Relaxed structures: LiInSSe

A uniaxial stress strained LiInSSe along [100]. Positive strain is tensile. Indices refer to the conventional cell of the ordered crystal (I212121). On the tetragonal axes of the simpler crystal in which Li and In aren't told apart, [100] is of the type <110>. The atoms and the rest of the lattice relaxed, so that the only stress is the imposed one.

LiInSSe (I212121), relaxed in r2SCAN+D3(BJ):
{"group": "I2_12_12_1", "cell": {"a": 5.73, "b": 5.86, "c": 11.417}, "sites": [["In", "4c", 0, 0.25, 0.6237], ["Li", "4c", 0, 0.25, 0.1115], ["S", "4b", 0.25, 0.0019, 0.5], ["Se", "4a", 0.2294, 0.5, 0.25]]}

LiInSSe (I212121), -3% uniaxial strain along [100], relaxed in r2SCAN:
{"group": "I2_12_12_1", "cell": {"a": 5.611, "b": 5.961, "c": 11.617}, "sites": [["In", "4c", 0, 0.25, 0.6246], ["Li", "4c", 0, 0.25, 0.1107], ["S", "4b", 0.25, 0.0053, 0.5], ["Se", "4a", 0.2278, 0.5, 0.25]]}

LiInSSe (I212121), -3% uniaxial strain along [100], relaxed in PBEsol:
{"group": "I2_12_12_1", "cell": {"a": 5.547, "b": 5.938, "c": 11.56}, "sites": [["In", "4c", 0, 0.25, 0.6254], ["Li", "4c", 0, 0.25, 0.1092], ["S", "4b", 0.25, 0.0044, 0.5], ["Se", "4a", 0.2223, 0.5, 0.25]]}

LiInSSe (I212121), -1.5% uniaxial strain along [100], relaxed in r2SCAN:
{"group": "I2_12_12_1", "cell": {"a": 5.698, "b": 5.932, "c": 11.544}, "sites": [["In", "4c", 0, 0.25, 0.624], ["Li", "4c", 0, 0.25, 0.1112], ["S", "4b", 0.25, 0.0048, 0.5], ["Se", "4a", 0.2303, 0.5, 0.25]]}

LiInSSe (I212121), -1.5% uniaxial strain along [100], relaxed in PBEsol:
{"group": "I2_12_12_1", "cell": {"a": 5.633, "b": 5.909, "c": 11.487}, "sites": [["In", "4c", 0, 0.25, 0.6248], ["Li", "4c", 0, 0.25, 0.1097], ["S", "4b", 0.25, 0.0038, 0.5], ["Se", "4a", 0.225, 0.5, 0.25]]}

LiInSSe (I212121), +1.5% uniaxial strain along [100], relaxed in r2SCAN:
{"group": "I2_12_12_1", "cell": {"a": 5.871, "b": 5.883, "c": 11.395}, "sites": [["In", "4c", 0, 0.25, 0.6228], ["Li", "4c", 0, 0.25, 0.1124], ["S", "4b", 0.25, 0.004, 0.5], ["Se", "4a", 0.2354, 0.5, 0.25]]}

LiInSSe (I212121), +1.5% uniaxial strain along [100], relaxed in PBEsol:
{"group": "I2_12_12_1", "cell": {"a": 5.804, "b": 5.858, "c": 11.34}, "sites": [["In", "4c", 0, 0.25, 0.6235], ["Li", "4c", 0, 0.25, 0.1109], ["S", "4b", 0.25, 0.0026, 0.5], ["Se", "4a", 0.2305, 0.5, 0.25]]}

LiInSSe (I212121), +3% uniaxial strain along [100], relaxed in r2SCAN:
{"group": "I2_12_12_1", "cell": {"a": 5.863, "b": 5.958, "c": 11.319}, "sites": [["In", "4c", 0, 0.25, 0.1279], ["Li", "4c", 0, 0.25, 0.637], ["S", "4a", 0.2463, 0, 0.25], ["Se", "4b", 0.25, 0.4879, 0.5]]}

LiInSSe (I212121), +3% uniaxial strain along [100], relaxed in PBEsol:
{"group": "I2_12_12_1", "cell": {"a": 5.836, "b": 5.89, "c": 11.266}, "sites": [["In", "4c", 0, 0.25, 0.1272], ["Li", "4c", 0, 0.25, 0.6385], ["S", "4a", 0.2478, 0, 0.25], ["Se", "4b", 0.25, 0.4833, 0.5]]}

LiInSSe (I212121), +3% uniaxial strain along [100], relaxed in r2SCAN+D3(BJ):
{"group": "I2_12_12_1", "cell": {"a": 5.812, "b": 5.902, "c": 11.268}, "sites": [["In", "4c", 0, 0.25, 0.1276], ["Li", "4c", 0, 0.25, 0.6373], ["S", "4a", 0.2491, 0, 0.25], ["Se", "4b", 0.25, 0.4845, 0.5]]}

LiInSSe (I212121), +3% uniaxial strain along [100], other dimensions held, relaxed in r2SCAN:
{"group": "I2_12_12_1", "cell": {"a": 5.907, "b": 5.958, "c": 11.47}, "sites": [["In", "4c", 0, 0.25, 0.1278], ["Li", "4c", 0, 0.25, 0.6369], ["S", "4a", 0.2436, 0, 0.25], ["Se", "4b", 0.25, 0.4899, 0.5]]}

LiInSSe (I212121), +3% uniaxial strain along [100], other dimensions held, relaxed in PBEsol:
{"group": "I2_12_12_1", "cell": {"a": 5.883, "b": 5.89, "c": 11.414}, "sites": [["In", "4c", 0, 0.25, 0.1271], ["Li", "4c", 0, 0.25, 0.6383], ["S", "4a", 0.2451, 0, 0.25], ["Se", "4b", 0.25, 0.4853, 0.5]]}
